Relaxed structures: MgCuAl2

The outermost plane of Al on both faces of a (001) film of MgCuAl2 was replaced by Ti, Ge or Cd. The film has 16 atoms in its cell. They relaxed, at the in-plane lattice that an earlier step gave it.

A (001) film of MgCuAl2, about 14 Å thick, relaxed in PBEsol (VASP):
16
Lattice="5.0161 0.0004 0 -1.5592 3.6343 0 0 0 26.4295" pbc="T T F"
Al 3.115 1.336 6.525
Mg 0.615 0.264 7.714
Cu 1.626 2.849 7.77
Al 3.038 1.303 9.257
Al 0.496 2.365 9.985
Cu 1.912 0.82 11.406
Mg 2.942 3.414 11.422
Al 0.455 2.347 12.817
Al 3.002 1.288 13.613
Mg 0.515 0.221 15.007
Cu 1.545 2.814 15.024
Al 2.96 1.27 16.445
Al 0.419 2.331 17.173
Cu 1.831 0.786 18.659
Mg 2.842 3.371 18.716
Al 0.342 2.298 19.904

A (001) film of MgCuAl2, about 14 Å thick, relaxed in LDA (SIESTA):
16
Lattice="5.0161 0.0004 0 -1.5592 3.6343 0 0 0 26.4295" pbc="T T F"
Al 3.103 1.331 6.592
Mg 0.617 0.265 7.784
Cu 1.636 2.854 7.849
Al 3.044 1.306 9.31
Al 0.492 2.363 10.026
Cu 1.901 0.815 11.43
Mg 2.938 3.412 11.447
Al 0.452 2.345 12.825
Al 3.005 1.289 13.604
Mg 0.519 0.223 14.983
Cu 1.556 2.819 15
Al 2.965 1.272 16.403
Al 0.413 2.329 17.119
Cu 1.82 0.781 18.58
Mg 2.84 3.37 18.646
Al 0.354 2.304 19.838

A (001) film of MgCuAl2, about 14 Å thick, with Ti for the outermost Al, spin-polarized, relaxed in PBEsol (VASP):
16
Lattice="5.0161 0.0004 0 -1.5592 3.6343 0 0 0 26.3797" pbc="T T F"
Ti 3.119 1.338 6.448
Cu 1.581 2.83 7.725
Mg 0.602 0.258 7.777
Al 3.016 1.294 9.164
Al 0.496 2.365 9.982
Cu 1.912 0.82 11.372
Mg 2.94 3.413 11.381
Al 0.461 2.349 12.799
Al 2.996 1.285 13.581
Mg 0.517 0.222 14.999
Cu 1.545 2.814 15.007
Al 2.961 1.27 16.397
Al 0.441 2.341 17.215
Mg 2.855 3.377 18.602
Cu 1.876 0.805 18.655
Ti 0.338 2.297 19.931

A (001) film of MgCuAl2, about 14 Å thick, with Ti for the outermost Al, spin-polarized, relaxed in LDA (SIESTA):
16
Lattice="5.0161 0.0004 0 -1.5592 3.6343 0 0 0 26.3797" pbc="T T F"
Ti 3.17 1.36 6.601
Mg 0.643 0.276 7.841
Cu 1.611 2.843 7.8
Al 3.033 1.301 9.249
Al 0.501 2.367 10.024
Cu 1.898 0.814 11.402
Mg 2.939 3.413 11.423
Al 0.456 2.347 12.807
Al 3.001 1.287 13.573
Mg 0.517 0.222 14.956
Cu 1.559 2.821 14.978
Al 2.956 1.268 16.356
Al 0.424 2.333 17.131
Mg 2.814 3.359 18.539
Cu 1.846 0.792 18.579
Ti 0.287 2.275 19.778

A (001) film of MgCuAl2, about 14 Å thick, with Ge for the outermost Al, relaxed in PBEsol (VASP):
16
Lattice="5.0161 0.0004 0 -1.5592 3.6343 0 0 0 26.3797" pbc="T T F"
Ge 2.86 1.227 6.564
Mg 0.455 0.195 7.469
Cu 1.502 2.796 7.789
Al 2.999 1.286 9.198
Al 0.443 2.342 9.988
Cu 1.917 0.822 11.384
Mg 2.932 3.409 11.367
Al 0.462 2.35 12.794
Al 2.995 1.285 13.586
Mg 0.525 0.225 15.013
Cu 1.54 2.812 14.995
Al 3.014 1.293 16.391
Al 0.458 2.348 17.182
Cu 1.955 0.839 18.591
Mg 3.002 3.44 18.91
Ge 0.597 2.408 19.815

A (001) film of MgCuAl2, about 14 Å thick, with Ge for the outermost Al, relaxed in LDA (SIESTA):
16
Lattice="5.0161 0.0004 0 -1.5592 3.6343 0 0 0 26.3797" pbc="T T F"
Ge 2.878 1.235 6.641
Mg 0.475 0.204 7.523
Cu 1.53 2.808 7.881
Al 3.006 1.29 9.258
Al 0.436 2.339 10.029
Cu 1.9 0.815 11.413
Mg 2.922 3.405 11.393
Al 0.456 2.347 12.802
Al 3.001 1.288 13.578
Mg 0.535 0.23 14.987
Cu 1.557 2.819 14.966
Al 3.021 1.296 16.35
Al 0.451 2.345 17.122
Cu 1.927 0.827 18.499
Mg 2.982 3.431 18.857
Ge 0.579 2.4 19.739

A (001) film of MgCuAl2, about 14 Å thick, with Cd for the outermost Al, relaxed in PBEsol (VASP):
16
Lattice="5.0161 0.0004 0 -1.5592 3.6343 0 0 0 26.3797" pbc="T T F"
Cd 3.361 1.442 6.313
Mg 0.727 0.312 7.704
Cu 1.707 2.884 7.814
Al 3.081 1.322 9.244
Al 0.53 2.379 9.969
Cu 1.912 0.82 11.378
Mg 2.956 3.42 11.411
Al 0.463 2.35 12.796
Al 2.994 1.285 13.584
Mg 0.501 0.215 14.969
Cu 1.545 2.814 15.002
Al 2.927 1.256 16.411
Al 0.376 2.313 17.136
Cu 1.75 0.751 18.566
Mg 2.73 3.323 18.675
Cd 0.096 2.193 20.067

A (001) film of MgCuAl2, about 14 Å thick, with Cd for the outermost Al, relaxed in LDA (SIESTA):
16
Lattice="5.0161 0.0004 0 -1.5592 3.6343 0 0 0 26.3797" pbc="T T F"
Cd 3.417 1.466 6.474
Mg 0.783 0.336 7.74
Cu 1.748 2.902 7.914
Al 3.097 1.329 9.329
Al 0.532 2.38 10.015
Cu 1.895 0.813 11.413
Mg 2.952 3.418 11.454
Al 0.458 2.348 12.804
Al 2.999 1.287 13.576
Mg 0.505 0.216 14.926
Cu 1.562 2.822 14.967
Al 2.925 1.255 16.365
Al 0.36 2.306 17.051
Cu 1.708 0.733 18.465
Mg 2.674 3.299 18.64
Cd 0.04 2.169 19.906
